Relaxed structures: AlGa3AsP3

In AlGa3AsP3, every As atom was replaced by N or Sb. Each began in the structure of AlGa3AsP3, and the atoms and the lattice relaxed within its symmetry.

AlGa3AsP3 (R3m), relaxed in r2SCAN (GPAW):
{"group": "R3m", "cell": {"a": 7.818, "c": 9.578}, "sites": [["Al", "3a", 0, 0, 0.9952], ["As", "3a", 0, 0, 0.249], ["Ga", "9b", 0.169, 0.338, 0.3348], ["P", "9b", 0.167, 0.3339, 0.5838]]}

AlGa3P3N (R3m), relaxed in PBE (GPAW):
{"group": "R3m", "cell": {"a": 7.472, "c": 9.157}, "sites": [["Al", "3a", 0, 0, 0.0317], ["Ga", "9b", 0.0264, 0.5132, 0.9913], ["N", "3a", 0, 0, 0.2463], ["P", "9b", 0.1701, 0.3402, 0.5827]]}

AlGa3P3N (R3m), relaxed in r2SCAN (GPAW):
{"group": "R3m", "cell": {"a": 7.391, "c": 9.064}, "sites": [["Al", "3a", 0, 0, 0.0315], ["Ga", "9b", 0.0271, 0.5136, 0.9915], ["N", "3a", 0, 0, 0.2465], ["P", "9b", 0.1694, 0.3388, 0.5825]]}

AlGa3SbP3 (R3m), relaxed in PBE (GPAW):
{"group": "R3m", "cell": {"a": 8.062, "c": 9.891}, "sites": [["Al", "3a", 0, 0, 0.985], ["Ga", "9b", 0.1738, 0.3475, 0.338], ["P", "9b", 0.1672, 0.3343, 0.5844], ["Sb", "3a", 0, 0, 0.2477]]}

AlGa3SbP3 (R3m), relaxed in r2SCAN (GPAW):
{"group": "R3m", "cell": {"a": 7.979, "c": 9.783}, "sites": [["Al", "3a", 0, 0, 0.9854], ["Ga", "9b", 0.1738, 0.3476, 0.3378], ["P", "9b", 0.1667, 0.3334, 0.5842], ["Sb", "3a", 0, 0, 0.2486]]}

AlGa3SbP3 (R3m), held on the lattice of AlGa3AsP3, relaxed in PBEsol (Quantum ESPRESSO):
{"group": "R3m", "cell": {"a": 7.781, "c": 9.526}, "sites": [["Al", "3a", 0, 0, 0.9832], ["Ga", "9b", 0.1745, 0.3491, 0.3386], ["P", "9b", 0.0016, 0.5008, 0.2511], ["Sb", "3a", 0, 0, 0.2477]]}

AlGa3SbP3 (R3m), held on the lattice of AlGa3AsP3, relaxed in PBE (GPAW):
{"group": "R3m", "cell": {"a": 7.914, "c": 9.675}, "sites": [["Al", "3a", 0, 0, 0.9839], ["Ga", "9b", 0.174, 0.3479, 0.3381], ["P", "9b", 0.167, 0.334, 0.5848], ["Sb", "3a", 0, 0, 0.2474]]}

AlGa3SbP3 (R3m), held on the lattice of AlGa3AsP3, relaxed in r2SCAN (GPAW):
{"group": "R3m", "cell": {"a": 7.813, "c": 9.595}, "sites": [["Al", "3a", 0, 0, 0.9843], ["Ga", "9b", 0.1739, 0.3479, 0.3383], ["P", "9b", 0.0004, 0.5002, 0.251], ["Sb", "3a", 0, 0, 0.2478]]}
